Relaxed structures: AuSn8Sb

In AuSn8Sb, every Au atom was replaced by Ni, Cu or Ag. Each began in the structure of AuSn8Sb, and the atoms and the lattice relaxed within its symmetry.

CuSn8Sb (C222), held on the lattice of AuSn8Sb, relaxed in PBEsol (VASP):
{"group": "C222", "cell": {"a": 6.435, "b": 11.999, "c": 6.906}, "sites": [["Cu", "2a", 0, 0, 0], ["Sb", "2c", 0, 0.5, 0.5], ["Sn", "8l", 0.1324, 0.1379, 0.6924], ["Sn", "8l", 0.179, 0.3716, 0.1389]]}
